Relaxed structures: Nb2SeTe3

A uniaxial stress strained a sheet of Nb2SeTe3 along a shortest lattice vector. Positive strain is tensile. The atoms and the rest of the lattice relaxed, so that the only stress is the imposed one.

A sheet of Nb2SeTe3, -0.8% uniaxial strain along a shortest lattice vector, relaxed in PBEsol (GPAW):
6
Lattice="0 -6.2195 0 3.5128 0 0 0 0 16.7471" pbc="T T F"
Te 1.756 -1.027 6.454
Te 0 -4.139 6.597
Nb 1.756 -5.296 8.411
Nb 0 -1.99 8.412
Se 1.756 -1.066 10.022
Te 0 -4.128 10.233

A sheet of Nb2SeTe3, +0.8% uniaxial strain along a shortest lattice vector, relaxed in PBEsol (GPAW):
6
Lattice="0 -6.1979 0 3.5695 0 0 0 0 16.7471" pbc="T T F"
Te 1.785 -1.031 6.466
Te 0 -4.125 6.607
Nb 1.785 -5.267 8.414
Nb 0 -1.975 8.413
Se 1.785 -1.065 10.012
Te 0 -4.122 10.216

A sheet of Nb2SeTe3, +1.6% uniaxial strain along a shortest lattice vector, relaxed in PBEsol (GPAW):
6
Lattice="0 -6.1844 0 3.5978 0 0 0 0 16.7471" pbc="T T F"
Te 1.799 -1.031 6.471
Te 0 -4.116 6.611
Nb 1.799 -5.251 8.415
Nb 0 -1.966 8.414
Se 1.799 -1.065 10.007
Te 0 -4.116 10.211

A sheet of Nb2SeTe3, +1.6% uniaxial strain along a shortest lattice vector, other dimensions held, relaxed in PBEsol (GPAW):
6
Lattice="0 -6.2105 0 3.5978 0 0 0 0 16.7471" pbc="T T F"
Te 1.799 -1.035 6.473
Te 0 -4.134 6.613
Nb 1.799 -5.275 8.416
Nb 0 -1.976 8.414
Se 1.799 -1.068 10.006
Te 0 -4.133 10.207
